Relaxed structures: CaCO3

In CaCO3, a fraction x of the Ca atoms was replaced by Zn. Every composition used one cell of 10 atoms with 2 of these sites, and the atoms and the lattice relaxed.

CaCO3 (R-3c), relaxed in PBE+U (our DFT code):
{"group": "R-3c", "cell": {"a": 5.043, "c": 17.259}, "sites": [["C", "6a", 0, 0, 0.25], ["Ca", "6b", 0, 0, 0], ["O", "18e", 0, 0.2569, 0.75]]}

CaZnC2O6 (R-3), relaxed in PBE+U (our DFT code):
{"group": "R-3", "cell": {"a": 4.869, "c": 16.309}, "sites": [["C", "6c", 0, 0, 0.2574], ["Ca", "3b", 0, 0, 0.5], ["O", "18f", 0.0243, 0.747, 0.744], ["Zn", "3a", 0, 0, 0]]}

CaZnC2O6 (R-3), relaxed in PBE+D3(BJ) (CP2K):
{"group": "R-3", "cell": {"a": 4.853, "c": 16.062}, "sites": [["C", "6c", 0, 0, 0.2573], ["Ca", "3b", 0, 0, 0.5], ["O", "18f", 0.0249, 0.7459, 0.7442], ["Zn", "3a", 0, 0, 0]]}

ZnCO3 (R-3c), relaxed in PBE+U (our DFT code):
{"group": "R-3c", "cell": {"a": 4.717, "c": 15.277}, "sites": [["C", "6a", 0, 0, 0.25], ["O", "18e", 0, 0.2743, 0.75], ["Zn", "6b", 0, 0, 0]]}

ZnCO3 (R-3c), relaxed in PBE+D3(BJ) (CP2K):
{"group": "R-3c", "cell": {"a": 4.704, "c": 15.074}, "sites": [["C", "6a", 0, 0, 0.25], ["O", "18e", 0, 0.2758, 0.25], ["Zn", "6b", 0, 0, 0]]}
